Relaxed structures: HfSiO4

Superlattices of HfSiO4 and HfGeO4 were built with (110) interfaces. Each has n planes of Si and then n of Ge, and n was varied. Each stands free: its atoms and lattice relaxed, so the two kinds of layer share one in-plane lattice. The two pure crystals are given unstrained, in the same structure.

Hf2SiGeO8 (I-4m2), 1 + 1 superlattice, relaxed in HSE06 (VASP):
{"group": "I-4m2", "cell": {"a": 6.607, "c": 6.086}, "sites": [["Ge", "2b", 0, 0, 0.5], ["Hf", "2a", 0, 0, 0], ["Hf", "2c", 0, 0.5, 0.25], ["O", "8i", 0, 0.189, 0.3038], ["O", "8i", 0, 0.3167, 0.929], ["Si", "2d", 0, 0.5, 0.75]]}

Hf2SiGeO8 (I-4m2), 1 + 1 superlattice, relaxed in PBEsol (VASP):
{"group": "I-4m2", "cell": {"a": 6.61, "c": 6.098}, "sites": [["Ge", "2b", 0, 0, 0.5], ["Hf", "2a", 0, 0, 0], ["Hf", "2c", 0, 0.5, 0.25], ["O", "8i", 0, 0.1892, 0.3019], ["O", "8i", 0, 0.3162, 0.9308], ["Si", "2d", 0, 0.5, 0.75]]}

Hf2SiGeO8 (I-4m2), 1 + 1 superlattice, relaxed in r2SCAN (VASP):
{"group": "I-4m2", "cell": {"a": 6.607, "c": 6.108}, "sites": [["Ge", "2b", 0, 0, 0.5], ["Hf", "2a", 0, 0, 0], ["Hf", "2c", 0, 0.5, 0.25], ["O", "8i", 0, 0.1896, 0.3035], ["O", "8i", 0, 0.3161, 0.9285], ["Si", "2d", 0, 0.5, 0.75]]}

Hf2SiGeO8 (P2/c), 2 + 2 superlattice, relaxed in PBEsol (VASP):
{"group": "P2/c", "cell": {"a": 5.577, "b": 9.342, "c": 5.58, "beta": 113.65}, "sites": [["Ge", "2f", 0.5, 0.1269, 0.75], ["Hf", "2e", 0, 0.1283, 0.25], ["Hf", "2f", 0.5, 0.3789, 0.25], ["O", "4g", 0.0883, 0.2847, 0.0218], ["O", "4g", 0.2108, 0.0296, 0.6461], ["O", "4g", 0.275, 0.4666, 0.839], ["O", "4g", 0.3971, 0.2221, 0.4567], ["Si", "2e", 0, 0.3759, 0.75]]}

Hf2SiGeO8 (P2/c), 2 + 2 superlattice, relaxed in r2SCAN (VASP):
{"group": "P2/c", "cell": {"a": 5.578, "b": 9.336, "c": 5.58, "beta": 113.53}, "sites": [["Ge", "2f", 0.5, 0.1269, 0.75], ["Hf", "2e", 0, 0.1285, 0.25], ["Hf", "2f", 0.5, 0.3791, 0.25], ["O", "4g", 0.0858, 0.2848, 0.0196], ["O", "4g", 0.2125, 0.0294, 0.6484], ["O", "4g", 0.2729, 0.4666, 0.8371], ["O", "4g", 0.399, 0.2224, 0.4582], ["Si", "2e", 0, 0.3759, 0.75]]}
